Relaxed structures: VW2B2

In VW2B2, one B atom in 12 was replaced by C or Ga. All runs used one cell of 30 atoms, in which the atoms and the lattice relaxed.

VW2B2 (P4/mbm), relaxed in PBEsol:
{"group": "P4/mbm", "cell": {"a": 5.852, "c": 3.123}, "sites": [["B", "4g", 0.1151, 0.3849, 0], ["V", "2a", 0, 0, 0], ["W", "4h", 0.1773, 0.6773, 0.5]]}

VW2B2 (P4/mbm), relaxed in r2SCAN+SOC:
{"group": "P4/mbm", "cell": {"a": 5.872, "c": 3.134}, "sites": [["B", "4g", 0.1146, 0.3854, 0], ["V", "2a", 0, 0, 0], ["W", "4h", 0.1774, 0.6774, 0.5]]}

VW2B2 (P4/mbm), relaxed in HSE06:
{"group": "P4/mbm", "cell": {"a": 5.857, "c": 3.125}, "sites": [["B", "4g", 0.1142, 0.3858, 0], ["V", "2a", 0, 0, 0], ["W", "4h", 0.178, 0.678, 0.5]]}

VW2B2 (P4/mbm), relaxed in HISS:
{"group": "P4/mbm", "cell": {"a": 5.836, "c": 3.114}, "sites": [["B", "4g", 0.1135, 0.3865, 0], ["V", "2a", 0, 0, 0], ["W", "4h", 0.1783, 0.6783, 0.5]]}

C substituting for B in VW2B2 (P4/mbm), 1 in 12, relaxed in r2SCAN:
{"group": "Amm2", "cell": {"a": 9.397, "b": 8.286, "c": 8.295}, "sites": [["B", "2a", 0, 0, 0.1187], ["B", "4c", 0.3335, 0, 0.8855], ["B", "4c", 0.3337, 0, 0.1148], ["B", "4d", 0, 0.1149, 0.4995], ["B", "8f", 0.3328, 0.1153, 0.5004], ["C", "2a", 0, 0, 0.8799], ["V", "4d", 0, 0.2483, 0.7503], ["V", "8f", 0.3328, 0.25, 0.2497], ["W", "2b", 0.5, 0, 0.3229], ["W", "2b", 0.5, 0, 0.677], ["W", "4c", 0.1665, 0, 0.6783], ["W", "4c", 0.1668, 0, 0.3235], ["W", "4e", 0.5, 0.1772, 0.9998], ["W", "8f", 0.1659, 0.1762, 0.9994]]}

C substituting for B in VW2B2 (P4/mbm), 1 in 12, relaxed in PBEsol:
{"group": "Amm2", "cell": {"a": 9.366, "b": 8.251, "c": 8.265}, "sites": [["B", "2a", 0, 0, 0.12], ["B", "4c", 0.3335, 0, 0.8848], ["B", "4c", 0.3336, 0, 0.1155], ["B", "4d", 0, 0.1155, 0.4995], ["B", "8f", 0.3327, 0.1161, 0.5004], ["C", "2a", 0, 0, 0.8783], ["V", "4d", 0, 0.2481, 0.7503], ["V", "8f", 0.3328, 0.2499, 0.2497], ["W", "2b", 0.5, 0, 0.3231], ["W", "2b", 0.5, 0, 0.6768], ["W", "4c", 0.1664, 0, 0.6783], ["W", "4c", 0.1669, 0, 0.3239], ["W", "4e", 0.5, 0.1769, 0.9997], ["W", "8f", 0.1656, 0.1756, 0.9993]]}

C substituting for B in VW2B2 (P4/mbm), 1 in 12, relaxed in r2SCAN+SOC:
{"group": "Amm2", "cell": {"a": 9.396, "b": 8.282, "c": 8.294}, "sites": [["B", "2a", 0, 0, 0.1191], ["B", "4c", 0.3334, 0, 0.8854], ["B", "4c", 0.3337, 0, 0.1149], ["B", "4d", 0, 0.115, 0.4995], ["B", "8f", 0.3328, 0.1154, 0.5004], ["C", "2a", 0, 0, 0.8795], ["V", "4d", 0, 0.2483, 0.7504], ["V", "8f", 0.3328, 0.2499, 0.2497], ["W", "2b", 0.5, 0, 0.3231], ["W", "2b", 0.5, 0, 0.6769], ["W", "4c", 0.1665, 0, 0.678], ["W", "4c", 0.1669, 0, 0.3237], ["W", "4e", 0.5, 0.177, 0.9998], ["W", "8f", 0.1659, 0.176, 0.9994]]}

C substituting for B in VW2B2 (P4/mbm), 1 in 12, relaxed in HSE06:
{"group": "Amm2", "cell": {"a": 9.367, "b": 8.263, "c": 8.267}, "sites": [["B", "2a", 0, 0, 0.1167], ["B", "4c", 0.3335, 0, 0.8858], ["B", "4c", 0.3338, 0, 0.1145], ["B", "4d", 0, 0.1146, 0.4995], ["B", "8f", 0.3327, 0.1148, 0.5004], ["C", "2a", 0, 0, 0.8822], ["V", "4d", 0, 0.2483, 0.7505], ["V", "8f", 0.3328, 0.25, 0.2496], ["W", "2b", 0.5, 0, 0.3226], ["W", "2b", 0.5, 0, 0.6775], ["W", "4c", 0.1661, 0, 0.6792], ["W", "4c", 0.1667, 0, 0.3227], ["W", "4e", 0.5, 0.1778, 0.9997], ["W", "8f", 0.166, 0.1768, 0.9993]]}

C substituting for B in VW2B2 (P4/mbm), 1 in 12, relaxed in HISS:
{"group": "Amm2", "cell": {"a": 9.338, "b": 8.236, "c": 8.232}, "sites": [["B", "2a", 0, 0, 0.1139], ["B", "4c", 0.3334, 0, 0.8865], ["B", "4c", 0.3338, 0, 0.1136], ["B", "4d", 0, 0.1138, 0.4995], ["B", "8f", 0.3327, 0.1137, 0.5003], ["C", "2a", 0, 0, 0.8861], ["V", "4d", 0, 0.2484, 0.7505], ["V", "8f", 0.3328, 0.25, 0.7496], ["W", "2b", 0.5, 0, 0.3223], ["W", "2b", 0.5, 0, 0.6779], ["W", "4c", 0.1658, 0, 0.6797], ["W", "4c", 0.1666, 0, 0.322], ["W", "4e", 0.5, 0.1782, 0.9998], ["W", "8f", 0.1662, 0.1773, 0.9992]]}

Ga substituting for B in VW2B2 (P4/mbm), 1 in 12, relaxed in r2SCAN:
{"group": "Amm2", "cell": {"a": 9.491, "b": 8.388, "c": 8.397}, "sites": [["B", "2a", 0, 0, 0.1295], ["B", "4c", 0.3337, 0, 0.8857], ["B", "4c", 0.3339, 0, 0.1144], ["B", "4d", 0, 0.1136, 0.5005], ["B", "8f", 0.3376, 0.1143, 0.4979], ["Ga", "2a", 0, 0, 0.8792], ["V", "4d", 0, 0.2418, 0.247], ["V", "8f", 0.3361, 0.2496, 0.7507], ["W", "2b", 0.5, 0, 0.3217], ["W", "2b", 0.5, 0, 0.677], ["W", "4c", 0.1688, 0, 0.3234], ["W", "4c", 0.1769, 0, 0.6657], ["W", "4e", 0.5, 0.1762, 0.0006], ["W", "8f", 0.1742, 0.1851, 0.0059]]}

Ga substituting for B in VW2B2 (P4/mbm), 1 in 12, relaxed in PBEsol:
{"group": "Amm2", "cell": {"a": 9.46, "b": 8.355, "c": 8.365}, "sites": [["B", "2a", 0, 0, 0.1298], ["B", "4c", 0.3335, 0, 0.8851], ["B", "4c", 0.3339, 0, 0.1151], ["B", "4d", 0, 0.1144, 0.5006], ["B", "8f", 0.3379, 0.115, 0.4977], ["Ga", "2a", 0, 0, 0.8785], ["V", "4d", 0, 0.2415, 0.2471], ["V", "8f", 0.3362, 0.2496, 0.7508], ["W", "2b", 0.5, 0, 0.3219], ["W", "2b", 0.5, 0, 0.6765], ["W", "4c", 0.1689, 0, 0.3237], ["W", "4c", 0.1773, 0, 0.6651], ["W", "4e", 0.5, 0.1759, 0.0007], ["W", "8f", 0.1744, 0.1849, 0.0061]]}

Ga substituting for B in VW2B2 (P4/mbm), 1 in 12, relaxed in r2SCAN+SOC:
{"group": "Amm2", "cell": {"a": 9.492, "b": 8.384, "c": 8.396}, "sites": [["B", "2a", 0, 0, 0.1296], ["B", "4c", 0.3336, 0, 0.8856], ["B", "4c", 0.3339, 0, 0.1146], ["B", "4d", 0, 0.1138, 0.5005], ["B", "8f", 0.3377, 0.1145, 0.4979], ["Ga", "2a", 0, 0, 0.879], ["V", "4d", 0, 0.2418, 0.247], ["V", "8f", 0.3361, 0.2496, 0.7507], ["W", "2b", 0.5, 0, 0.3218], ["W", "2b", 0.5, 0, 0.6768], ["W", "4c", 0.1689, 0, 0.3236], ["W", "4c", 0.177, 0, 0.6655], ["W", "4e", 0.5, 0.176, 0.0006], ["W", "8f", 0.1743, 0.1849, 0.006]]}

Ga substituting for B in VW2B2 (P4/mbm), 1 in 12, relaxed in HSE06:
{"group": "Amm2", "cell": {"a": 9.463, "b": 8.365, "c": 8.373}, "sites": [["B", "2a", 0, 0, 0.1296], ["B", "4c", 0.3338, 0, 0.886], ["B", "4c", 0.3339, 0, 0.1139], ["B", "4d", 0, 0.113, 0.5005], ["B", "8f", 0.3375, 0.114, 0.4978], ["Ga", "2a", 0, 0, 0.8792], ["V", "4d", 0, 0.242, 0.2469], ["V", "8f", 0.336, 0.2497, 0.7507], ["W", "2b", 0.5, 0, 0.3209], ["W", "2b", 0.5, 0, 0.6778], ["W", "4c", 0.1687, 0, 0.3229], ["W", "4c", 0.1772, 0, 0.6664], ["W", "4e", 0.5, 0.1766, 0.0005], ["W", "8f", 0.1739, 0.1856, 0.006]]}

Ga substituting for B in VW2B2 (P4/mbm), 1 in 12, relaxed in HISS:
{"group": "Amm2", "cell": {"a": 9.426, "b": 8.336, "c": 8.344}, "sites": [["B", "2a", 0, 0, 0.1289], ["B", "4c", 0.3338, 0, 0.8866], ["B", "4c", 0.3339, 0, 0.1133], ["B", "4d", 0, 0.1124, 0.5004], ["B", "8f", 0.3373, 0.1134, 0.4979], ["Ga", "2a", 0, 0, 0.8798], ["V", "4d", 0, 0.2427, 0.2469], ["V", "8f", 0.3359, 0.2497, 0.7507], ["W", "2b", 0.5, 0, 0.3206], ["W", "2b", 0.5, 0, 0.678], ["W", "4c", 0.1687, 0, 0.3227], ["W", "4c", 0.1768, 0, 0.667], ["W", "4e", 0.5, 0.177, 0.0004], ["W", "8f", 0.1736, 0.1856, 0.006]]}
